Crystal record: CaSn2Bi2 (Cmcm)

The starting structure is a calculated one from the Alexandria database (agm003395089).

The geometry is from PBEsol (our DFT code, 420 eV cutoff) under symmetry constraints. Single-point runs followed with the hybrid HSE06 (our DFT code). Values from the machine-learned potential PET-MAD-S 1.6 follow a separate relaxation.

Computing times, on virtual CPUs of a shared AMD EPYC server
Method | k-points | One run
PBEsol (our DFT code) | 6×6×6 | 78 s on 1 CPU
r2SCAN (VASP) | 6×6×6 | not given
HSE06 (our DFT code) | 6×6×6 | 62 s on 12 CPUs
PET-MAD-S 1.6 | n/a | under 1 s on 1 CPU
One run is the wall time to compute the 10-atom cell from scratch, at fixed geometry with those k-points, plus any analysis of its bands, orbitals and charges, which differs between methods.

HSE06 tends to make a metal's bands too wide and its moments too large, so a GGA is often nearer to measurement. The density of states is a broadened average over interpolated bands, and can be 20% or more from the value at the Fermi level itself.

The crystal is orthorhombic (Cmcm). Its primitive cell in JSON:
{"lattice_angstrom": [[0.0, 0.0, -4.6215], [-4.6757, 0.0, 0.0], [-2.3379, 13.157, 0.0]], "species": ["Ca", "Ca", "Sn", "Sn", "Sn", "Sn", "Bi", "Bi", "Bi", "Bi"], "fractional": [[0.75, 0.8475, 0.305], [0.25, 0.1525, 0.695], [0.75, 0.451, 0.0979], [0.25, 0.549, 0.9021], [0.75, 0.046, 0.908], [0.25, 0.954, 0.092], [0.75, 0.636, 0.728], [0.25, 0.364, 0.272], [0.75, 0.252, 0.4961], [0.25, 0.748, 0.5039]]}

At 0 K, PBEsol finds no imaginary vibration at the zone centre, though PET-MAD-S 1.6 finds it unstable, with imaginary vibration at the zone centre (down to 38i cm⁻¹).

Method | Formation energy (eV/atom) | Volume per atom (Å³) | Bulk modulus (GPa) | Density of states at E_F (states/eV per atom)
PBEsol | −0.337 | 28.43 | 44 | 0.40
HSE06 | n/a | n/a | n/a | 0.30
PET-MAD-S 1.6 | −0.258 | 29.68 | n/a | n/a

It has no band gap in PBEsol, and the states at the Fermi level are mainly Bi p and Sn p. It has none in HSE06 either. With 9×8×8 k-points in place of 6×6×6, PBEsol gives a density of states at E_F of 0.44 states/eV per atom.